Relaxed structures: AlB2P2As

Biaxial strain was applied to AlB2P2As in the (100) plane. Positive strain is tensile. Indices refer to the conventional cell of the ordered crystal (Imm2). On the tetragonal axes of the simpler crystal in which P and As aren't told apart, (100) is of the type {100}. The atoms and the rest of the lattice relaxed, so that the only stress is the imposed one.

AlB2P2As (Imm2), -0.5% biaxial strain in the (100) plane, relaxed in HSE06 (VASP):
{"group": "Imm2", "cell": {"a": 3.42, "b": 3.421, "c": 15.146}, "sites": [["Al", "2a", 0, 0, 0.6709], ["As", "2b", 0, 0.5, 0.5636], ["B", "2a", 0, 0, 0.3429], ["B", "2a", 0, 0, 0.9859], ["P", "2b", 0, 0.5, 0.2716], ["P", "2b", 0, 0.5, 0.915]]}

AlB2P2As (Imm2), -0.5% biaxial strain in the (100) plane, relaxed in PBEsol (VASP):
{"group": "Imm2", "cell": {"a": 3.419, "b": 3.42, "c": 15.165}, "sites": [["Al", "2b", 0, 0.5, 0.6711], ["As", "2a", 0, 0, 0.5631], ["B", "2b", 0, 0.5, 0.3431], ["B", "2b", 0, 0.5, 0.9854], ["P", "2a", 0, 0, 0.2723], ["P", "2a", 0, 0, 0.9149]]}

AlB2P2As (Imm2), -0.5% biaxial strain in the (100) plane, relaxed in r2SCAN (VASP):
{"group": "Imm2", "cell": {"a": 3.431, "b": 3.432, "c": 15.166}, "sites": [["Al", "2b", 0, 0.5, 0.6709], ["As", "2a", 0, 0, 0.5641], ["B", "2b", 0, 0.5, 0.3428], ["B", "2b", 0, 0.5, 0.986], ["P", "2a", 0, 0, 0.2712], ["P", "2a", 0, 0, 0.915]]}

AlB2P2As (Imm2), +0.5% biaxial strain in the (100) plane, relaxed in HSE06 (VASP):
{"group": "Imm2", "cell": {"a": 3.407, "b": 3.454, "c": 15.298}, "sites": [["Al", "2b", 0, 0.5, 0.3289], ["As", "2a", 0, 0, 0.9366], ["B", "2b", 0, 0.5, 0.0138], ["B", "2b", 0, 0.5, 0.657], ["P", "2a", 0, 0, 0.2287], ["P", "2a", 0, 0, 0.585]]}

AlB2P2As (Imm2), +0.5% biaxial strain in the (100) plane, relaxed in PBEsol (VASP):
{"group": "Imm2", "cell": {"a": 3.406, "b": 3.453, "c": 15.318}, "sites": [["Al", "2a", 0, 0, 0.3287], ["As", "2b", 0, 0.5, 0.9371], ["B", "2a", 0, 0, 0.0142], ["B", "2a", 0, 0, 0.6568], ["P", "2b", 0, 0.5, 0.2281], ["P", "2b", 0, 0.5, 0.5851]]}

AlB2P2As (Imm2), +0.5% biaxial strain in the (100) plane, relaxed in r2SCAN (VASP):
{"group": "Imm2", "cell": {"a": 3.42, "b": 3.466, "c": 15.318}, "sites": [["Al", "2b", 0, 0.5, 0.3288], ["As", "2a", 0, 0, 0.9361], ["B", "2b", 0, 0.5, 0.0137], ["B", "2b", 0, 0.5, 0.6572], ["P", "2a", 0, 0, 0.2291], ["P", "2a", 0, 0, 0.585]]}

AlB2P2As (Imm2), +1% biaxial strain in the (100) plane, relaxed in HSE06 (VASP):
{"group": "Imm2", "cell": {"a": 3.402, "b": 3.471, "c": 15.375}, "sites": [["Al", "2b", 0, 0.5, 0.3287], ["As", "2a", 0, 0, 0.9367], ["B", "2b", 0, 0.5, 0.0137], ["B", "2b", 0, 0.5, 0.657], ["P", "2a", 0, 0, 0.2288], ["P", "2a", 0, 0, 0.585]]}

AlB2P2As (Imm2), +1% biaxial strain in the (100) plane, relaxed in PBEsol (VASP):
{"group": "Imm2", "cell": {"a": 3.399, "b": 3.47, "c": 15.394}, "sites": [["Al", "2b", 0, 0.5, 0.3285], ["As", "2a", 0, 0, 0.9372], ["B", "2b", 0, 0.5, 0.0141], ["B", "2b", 0, 0.5, 0.6567], ["P", "2a", 0, 0, 0.2282], ["P", "2a", 0, 0, 0.5852]]}

AlB2P2As (Imm2), +1% biaxial strain in the (100) plane, relaxed in r2SCAN (VASP):
{"group": "Imm2", "cell": {"a": 3.414, "b": 3.483, "c": 15.394}, "sites": [["Al", "2b", 0, 0.5, 0.3287], ["As", "2a", 0, 0, 0.9362], ["B", "2b", 0, 0.5, 0.0136], ["B", "2b", 0, 0.5, 0.6572], ["P", "2a", 0, 0, 0.2293], ["P", "2a", 0, 0, 0.585]]}

AlB2P2As (Imm2), +1% biaxial strain in the (100) plane, other dimensions held, relaxed in HSE06 (VASP):
{"group": "Imm2", "cell": {"a": 3.414, "b": 3.471, "c": 15.375}, "sites": [["Al", "2b", 0, 0.5, 0.3288], ["As", "2a", 0, 0, 0.9366], ["B", "2b", 0, 0.5, 0.0137], ["B", "2b", 0, 0.5, 0.657], ["P", "2a", 0, 0, 0.2288], ["P", "2a", 0, 0, 0.585]]}

AlB2P2As (Imm2), +1% biaxial strain in the (100) plane, other dimensions held, relaxed in PBEsol (VASP):
{"group": "Imm2", "cell": {"a": 3.413, "b": 3.47, "c": 15.394}, "sites": [["Al", "2a", 0, 0, 0.3286], ["As", "2b", 0, 0.5, 0.9371], ["B", "2a", 0, 0, 0.0142], ["B", "2a", 0, 0, 0.6568], ["P", "2b", 0, 0.5, 0.2282], ["P", "2b", 0, 0.5, 0.5851]]}

AlB2P2As (Imm2), +1% biaxial strain in the (100) plane, other dimensions held, relaxed in r2SCAN (VASP):
{"group": "Imm2", "cell": {"a": 3.426, "b": 3.483, "c": 15.394}, "sites": [["Al", "2b", 0, 0.5, 0.3288], ["As", "2a", 0, 0, 0.9361], ["B", "2b", 0, 0.5, 0.0136], ["B", "2b", 0, 0.5, 0.6572], ["P", "2a", 0, 0, 0.2293], ["P", "2a", 0, 0, 0.585]]}
